Tetragonal CsRbI2 from first principles

This crystal was built from RbCl (Pm-3m) by replacing 50% of the Rb by Cs in an ordered pattern, then replacing Cl by I.

We optimised the atoms and lattice with plane-wave PBEsol in GPAW, keeping the symmetry. We then ran G0W0@PBE (ABINIT) on the result. For comparison we relaxed it with the machine-learned potential SevenNet-l3i5+D3(BJ).

Computing times, on virtual CPUs of a shared server
Method | k-points | One run
PBEsol (GPAW) | 5×5×7 | 45 s on 2 CPUs
rSCAN (Quantum ESPRESSO) | 5×5×7 | not given
HSE06 (VASP) | 3×3×4 | not given
G0W0@PBE (ABINIT) | 2×2×3 | not given
SevenNet-l3i5+D3(BJ) | n/a | under 1 s on 1 CPU
One run is the wall time to compute the 4-atom cell from scratch, at fixed geometry with those k-points, plus any analysis of its bands, orbitals and charges, which differs between methods.

The G0W0@PBE gap is rough, as its k-mesh is coarse. Spin-orbit coupling is left out of the properties listed below, though the crystal holds I. The formation energy's elemental references include the I2 molecule.

The crystal is tetragonal (P4/mmm). Its primitive cell in extended XYZ format, in Å:
4
Lattice="0 -4.4444 -4.4444 0 4.4444 -4.4444 4.4416 0 0" pbc="T T T"
I 2.221 -2.222 -2.222
I 2.221 2.222 -2.222
Cs 0 0 0
Rb 0 0 -4.444

Cs has 8 I at 3.85 Å; Rb has 8 I at 3.85 Å.

Property | PBEsol | G0W0@PBE | SevenNet-l3i5+D3(BJ)
Band gap (eV) | 3.45 | 5.35 | n/a
Formation energy (eV/atom) | −1.676 | n/a | −1.769
Volume per atom (Å³) | 43.87 | n/a | 44.87
Bulk modulus (GPa) | 13 | n/a | 14
Harmonic-mean electron mass (m_e) | 0.307 | n/a | n/a
Shear modulus (GPa) | 8 | n/a | 7

In PBEsol the gap is nearly direct; the valence edge is mainly I p; the conduction edge is mainly I s and Rb s.

At 0 K, PBEsol finds no imaginary vibration at the zone centre.